Au7Ni2In2 (Immm)

Au7Ni2In2 was modelled from Au7Ag2In2 (Immm) by replacing Ag by Ni.

How was it computed?
r2SCAN: meta-GGA DFT (VASP), gave the structure
PBEsol: plane-wave DFT (VASP), relaxed for itself
MACE-MPA-0: machine-learned potential, relaxed for itself

Computing times, on virtual CPUs of a shared Intel Xeon server
Method | k-points | One run
r2SCAN (VASP) | 9×9×9 | not given
r2SCAN (GPAW) | 9×9×9 | 25 min on 8 CPUs
PBEsol (VASP) | 9×9×9 | not given
MACE-MPA-0 | n/a | under 1 s on 1 CPU
One run is the wall time to compute the 11-atom cell from scratch, at fixed geometry with those k-points, plus any analysis of its bands, orbitals and charges, which differs between methods.

The properties listed below are for a state with no moment on Ni. The density of states is a broadened average over interpolated bands, and can be 20% or more from the value at the Fermi level itself.

Where are the atoms?
The crystal is orthorhombic (Immm). Its primitive cell in extended XYZ format, in Å:
11
Lattice="3.8886 0 0 -1.9443 3.9228 6.3376 1.9443 -3.9228 6.3376" pbc="T T T"
Ni 0 0 2.08
Ni 0 0 10.595
In 1.944 -1.817 6.338
In 1.944 1.817 6.338
Au 1.944 0 0
Au 1.944 0 4.201
Au 1.944 0 8.474
Au 0 2.017 4.238
Au 3.889 -2.017 8.438
Au 3.889 -2.017 4.238
Au 0 2.017 8.438

What does the calculation predict?
Formation energy (eV/atom): r2SCAN gives −0.057, PBEsol gives −0.059, MACE-MPA-0 gives −0.034
Volume per atom (Å³): r2SCAN gives 17.58, PBEsol gives 17.13, MACE-MPA-0 gives 18.16
Bulk modulus (GPa): MACE-MPA-0 gives 112
Density of states within 0.4 eV of E_F (states/eV per atom): r2SCAN gives 0.46, PBEsol gives 0.47

It has no band gap in r2SCAN, and the states at the Fermi level are mainly Ni d and Au d.

What is known of its stability?
At 0 K, MACE-MPA-0 finds no imaginary vibration in a supercell of 22 atoms.